Orthorhombic RuSnS4 from first principles

The starting structure is that of RuO2 (P4_2/mnm), with O replaced by S and half of the Ru replaced by Sn in one ordered arrangement.

VASP relaxed the cell in PBEsol, with PBE PAW potentials (S, Ru_pv, Sn_d), a 450 eV cutoff, Gaussian smearing of 0.1 eV. That geometry also served for LAK (VASP). A copy was also relaxed with the machine-learned potential PET-OMat-S.

Computing times, on virtual CPUs of a shared server
Method | k-points | One run
PBEsol (VASP) | 7×7×11 | 87 s on 1 CPU
LAK (VASP) | 7×7×11 | 3.5 min on 1 CPU
PET-OMat-S | n/a | under 1 s on 1 CPU
One run is the wall time to compute the 6-atom cell from scratch, at fixed geometry with those k-points, plus any analysis of its bands, orbitals and charges, which differs between methods.

A machine-learned potential finds that this structure, once disturbed, distorts and gains at least 117 meV per atom. The density of states is a broadened average over interpolated bands, and can be 20% or more from the value at the Fermi level itself. The formation energy's elemental references include the S8 molecule.

data_RuSnS4
_symmetry_space_group_name_H-M 'Cmmm'
_symmetry_Int_Tables_number 65
_cell_length_a 7.943
_cell_length_b 8.009
_cell_length_c 3.762
_cell_angle_alpha 90
_cell_angle_beta 90
_cell_angle_gamma 90
loop_
_atom_site_label
_atom_site_fract_x
_atom_site_fract_y
_atom_site_fract_z
S1 0 0.2057 0.5
S2 0.3258 0 0
Ru1 0 0.5 0.5
Sn1 0 0 0

Property | PBEsol | PET-OMat-S | LAK
Formation energy (eV/atom) | −0.203 | −0.148 | n/a
Volume per atom (Å³) | 19.94 | 20.89 | n/a
Density of states at E_F (states/eV per atom) | 0.56 | n/a | 0.47

It has no band gap in PBEsol, and the states at the Fermi level are mainly Ru d and S p.

At 0 K, PET-OMat-S finds it unstable, with imaginary vibration at the zone centre (down to 185i cm⁻¹).